Relaxed structures: LiNO2

Films of LiNO2 were cut with (010), (100) or (110) faces. Each has the bulk's composition, and bare surfaces. The in-plane lattice was held at the bulk's, and all atoms relaxed.

The (010) surface of LiNO2 (Imm2), 12.9 Å film, relaxed in PBE (VASP):
20
Lattice="5.0576 0 0 0 3.2883 0 0 0 25.4157" pbc="T T F"
O 2.223 1.644 6.628
N 3.109 1.644 7.504
Li 0.484 1.644 7.822
O 2.645 1.644 8.722
O 0.06 0 8.995
Li 2.989 0 10.016
N 0.723 0 10.099
O 5.042 0 11.122
O 2.523 1.644 11.644
Li 0.456 1.644 12.708
N 3.218 1.644 12.708
O 2.523 1.644 13.771
O 5.042 0 14.294
N 0.723 0 15.316
Li 2.989 0 15.4
O 0.06 0 16.42
O 2.645 1.644 16.694
Li 0.484 1.644 17.594
N 3.109 1.644 17.911
O 2.223 1.644 18.788

The (100) surface of LiNO2 (Imm2), 9.9 Å film, relaxed in PBE (VASP):
24
Lattice="5.0576 0 0 0 5.1446 0 0 0 21.2211" pbc="T T F"
O 2.474 1.513 5.925
N 3.176 2.572 5.897
O 2.474 3.632 5.925
Li 0.6 2.572 6.506
Li 3.05 0 7.049
N 0.648 0 7.575
O 5.004 1.06 7.582
O 5.004 4.085 7.582
O 2.466 1.512 9.79
N 3.167 2.572 9.802
O 2.466 3.632 9.79
Li 0.492 2.572 10.267
Li 3.021 0 10.954
N 0.638 0 11.419
O 4.995 1.06 11.431
O 4.995 4.084 11.431
O 2.475 1.512 13.639
N 3.177 2.572 13.646
O 2.475 3.632 13.639
Li 0.521 2.572 14.172
Li 3.128 0 14.715
N 0.647 0 15.324
O 5.003 1.059 15.296
O 5.003 4.085 15.296

The (110) surface of LiNO2 (Imm2), 13.9 Å film, relaxed in PBE (VASP):
20
Lattice="3.9642 -0.0006 0 -0.7373 3.895 0 0 0 25.2286" pbc="T T F"
O 1.872 1.654 6.504
N 3.031 1.636 6.993
Li 0.535 3.429 7.196
O 3.336 0.518 7.556
O 0.538 2.81 9.245
Li 3.831 0.65 9.778
N 1.678 2.78 9.813
O 1.928 1.675 10.385
O 3.874 0.059 12.046
N 1.046 0.022 12.614
Li 2.497 1.773 12.614
O 0.558 2.807 13.183
O 2.507 1.196 14.844
N 3.639 1.155 15.416
Li 1.146 2.875 15.451
O 3.881 0.04 15.984
O 1.109 2.364 17.672
Li 0.525 0.153 18.033
N 2.264 2.272 18.235
O 2.496 1.136 18.725
